Cd2Hg3S4Se (Imm2)

This crystal was derived from Mg2Zn3S4Se (Imm2; itself made from Zn5S4Se by substitution) by replacing Zn by Hg, then replacing Mg by Cd.

Method
VASP relaxed the cell in HSE06, with PBE PAW potentials (S, Se, Cd, Hg), a 450 eV cutoff, Gaussian smearing of 0.02 eV, 25% exact exchange screened at 0.2 1/Å, and energies, forces and stresses corrected to twice the k-points along each axis by r2SCAN's change. A copy was also relaxed with r2SCAN (VASP) and the machine-learned potential MACE-MPA-0.

Computing times, on virtual CPUs of a shared Intel Xeon server
Method | k-points | One run
HSE06 (VASP) | 3×3×3 | 9.4 min on 8 CPUs
r2SCAN (VASP) | 6×6×6 | 7.7 min on 2 CPUs
MS-PBEl (VASP) | 6×6×6 | 3.4 min on 4 CPUs
MACE-MPA-0 | n/a | under 1 s on 1 CPU
One run is the wall time to compute the 10-atom cell from scratch, at fixed geometry with those k-points, plus any analysis of its bands, orbitals and charges, which differs between methods. Semilocal runs correct the energies, forces and stresses of HSE06 (VASP) for a coarse k-mesh, and a single run's time leaves them out.

Spin-orbit coupling is left out of the properties listed below, though the crystal holds Hg. The formation energy's elemental references include the S8 molecule. The HSE06 k-mesh is coarse, which can put its gap about 0.1 eV off.

Properties
Property | HSE06 | r2SCAN | MACE-MPA-0
Band gap (eV) | 0.89 | 0.30 | n/a
Formation energy (eV/atom) | −0.433 | −0.429 | −0.342
Volume per atom (Å³) | 26.54 | 26.55 | 27.56
Bulk modulus (GPa) | n/a | n/a | 47

In HSE06 the valence edge is mainly S p and Se p; the conduction edge is mainly Hg s and S s. PBEsol+D3(BJ) in the program VASP disagrees on the band gap, giving 0.00 eV. PBEsol in the program Quantum ESPRESSO disagrees on the band gap, giving 0.00 eV.

Stability
At 0 K, MACE-MPA-0 finds no imaginary vibration in a supercell of 40 atoms.

Structure
Orthorhombic, Imm2 (No. 44), with a = 4.220 Å, b = 4.220 Å, c = 29.801 Å
Cd 2a (0, 0, 0.6963), 2a (0, 0, 0.9019)
S 2b (1/2, 0, 0.1477), 2b (0, 1/2, 0.0490), 2b (0, 1/2, 0.4504), 2b (1/2, 0, 0.3534)
Hg 2a (0, 0, 0.3039), 2a (0, 0, 0.0982), 2a (0, 0, 0.4996)
Se 2b (0, 1/2, 0.2497)